Computed properties of BaAu3Si (R3m)

The starting structure is a calculated one from the Alexandria database (agm003145559).

Method
The geometry is from r2SCAN (our DFT code, 500 eV cutoff) under symmetry constraints. Values from the hybrid HSE06 (our DFT code), PBEsol (our DFT code) and the machine-learned potential PET-MAD-S 1.6 follow a separate relaxation.

Computing times, on virtual CPUs of a shared AMD EPYC server
Method | k-points | One run
r2SCAN (our DFT code) | 8×8×8 | 84 s on 1 CPU
r2SCAN (VASP) | 8×8×8 | not given
PBEsol (our DFT code) | 8×8×8 | 53 s on 1 CPU
r2SCAN+SOC (our DFT code) | 8×8×8 | 1.8 min on 1 CPU
HSE12s (our DFT code) | 7×7×7 | 67 s on 4 CPUs
HSE06 (our DFT code) | 7×7×7 | 73 s on 4 CPUs
PET-MAD-S 1.6 | n/a | under 1 s on 1 CPU
One run is the wall time to compute the 5-atom cell from scratch, at fixed geometry with those k-points, plus any analysis of its bands, orbitals and charges, which differs between methods.

HSE06 tends to make a metal's bands too wide and its moments too large, so a GGA is often nearer to measurement. The density of states is a broadened average over interpolated bands, and can be 20% or more from the value at the Fermi level itself.

Properties
Property | Method and value
Formation energy (eV/atom) | r2SCAN gives −0.612, HSE06 gives −0.538, PBEsol gives −0.560, PET-MAD-S 1.6 gives −0.601
Volume per atom (Å³) | r2SCAN gives 23.33, HSE06 gives 23.38, PBEsol gives 22.58, PET-MAD-S 1.6 gives 23.46
Density of states at E_F (states/eV per atom) | r2SCAN gives 0.30, HSE06 gives 0.27, PBEsol gives 0.31
Highest phonon at Γ (cm⁻¹) | HSE06 gives 302, PBEsol gives 311, PET-MAD-S 1.6 gives 298

It has no band gap in r2SCAN. It has none in HSE12s or HSE06 either.

Experiment
A sample of this composition has been made, with a cell that fits P4/nmm (Zeiringer et al., 2012).

Stability
At 0 K, PBEsol finds it unstable against strain, though the hybrid HSE12s in our DFT code finds no imaginary vibration at the zone centre.

Structure
data_BaAu3Si
_symmetry_space_group_name_H-M 'R3m'
_symmetry_Int_Tables_number 160
_cell_length_a 6.802
_cell_length_b 6.802
_cell_length_c 8.736
_cell_angle_alpha 90
_cell_angle_beta 90
_cell_angle_gamma 120
loop_
_atom_site_label
_atom_site_fract_x
_atom_site_fract_y
_atom_site_fract_z
Si1 0 0 0.593
Ba1 0 0 0.9996
Au1 0.0519 0.5259 0.0254